Orthorhombic AuIn3 from first principles

This crystal was built from CuIn3 (C2/m; itself made from In by substitution) by replacing Cu by Au.

The DFT code relaxed the cell in PBEsol, with the DFT code's soft PAW datasets, plane waves to 420 eV, Gaussian smearing of 0.1 eV. A copy was also relaxed with the machine-learned potential MACE-MPA-0.

Computing times, on virtual CPUs of a shared Intel Xeon (Granite Rapids) server
Method | k-points | One run
PBEsol | 12×12×12 | 2.9 min on 1 CPU
r2SCAN+rVV10 | 12×12×12 | 2.2 min on 1 CPU
MACE-MPA-0 | n/a | under 1 s on 1 CPU
One run is the wall time to compute the 4-atom cell from scratch, at fixed geometry with those k-points, plus any analysis of its bands, orbitals and charges, which differs between methods.

The density of states is a broadened average over interpolated bands, and can be 20% or more from the value at the Fermi level itself. The Fermi velocity is from interpolated bands, which at times puts it 10 to 20% too low.

The crystal is orthorhombic (Immm). Its primitive cell in POSCAR format:
AuIn3
1.0
6.7044 -1.679 -0.0829
6.7044 1.679 -0.0829
-1.482 0 4.2879
Au In
1 3
Direct
0 0 0.5
0.6942 0.6942 0.6942
0.3058 0.3058 0.3058
0.5 0.5 0

Formation energy (eV/atom): PBEsol gives −0.061, MACE-MPA-0 gives −0.073
Volume per atom (Å³): PBEsol gives 24.03, MACE-MPA-0 gives 25.33
Bulk modulus (GPa): MACE-MPA-0 gives 41
Density of states at E_F (states/eV per atom): PBEsol gives 0.39
Highest phonon at Γ (cm⁻¹): PBEsol gives 153, MACE-MPA-0 gives 121
Mean Fermi velocity (10⁵ m/s): PBEsol gives 11.3

It has no band gap in PBEsol, and the states at the Fermi level are mainly In p and In s.

At 0 K, PBEsol finds no imaginary vibration at the zone centre, though MACE-MPA-0 finds a vibration that is very soft or unstable.